Relaxed structures: AlPt

One point defect at a time was put into AlPt: Al vacancy; Pt vacancy; Al-on-Pt antisite. The perfect cell has 32 atoms. Its lattice was held, and the atoms relaxed.

A neutral Al vacancy in AlPt (P213), 32-atom cell, relaxed in r2SCAN (VASP):
{"group": "R3", "cell": {"a": 13.796, "c": 8.448}, "sites": [["Al", "9b", 0.021, 0.886, 0.3855], ["Al", "9b", 0.022, 0.3862, 0.3851], ["Al", "9b", 0.0316, 0.8171, 0.7225], ["Al", "9b", 0.1665, 0.8328, 0.1773], ["Al", "9b", 0.1882, 0.716, 0.7154], ["Pt", "3a", 0, 0, 0.1472], ["Pt", "9b", 0.0504, 0.2, 0.9522], ["Pt", "9b", 0.0511, 0.6977, 0.9482], ["Pt", "9b", 0.1355, 0.0207, 0.6146], ["Pt", "9b", 0.1483, 0.4501, 0.9464], ["Pt", "9b", 0.1668, 0.334, 0.489]]}

A neutral Al vacancy in AlPt (P213), 32-atom cell, relaxed in PBEsol (VASP):
{"group": "R3", "cell": {"a": 13.77, "c": 8.432}, "sites": [["Al", "9b", 0.021, 0.8861, 0.3856], ["Al", "9b", 0.022, 0.3862, 0.3851], ["Al", "9b", 0.0315, 0.8171, 0.7229], ["Al", "9b", 0.1668, 0.8327, 0.1772], ["Al", "9b", 0.1882, 0.716, 0.7149], ["Pt", "3a", 0, 0, 0.1468], ["Pt", "9b", 0.0498, 0.2, 0.9523], ["Pt", "9b", 0.0506, 0.6978, 0.9484], ["Pt", "9b", 0.1346, 0.02, 0.6156], ["Pt", "9b", 0.1489, 0.4503, 0.9466], ["Pt", "9b", 0.1666, 0.3336, 0.4878]]}
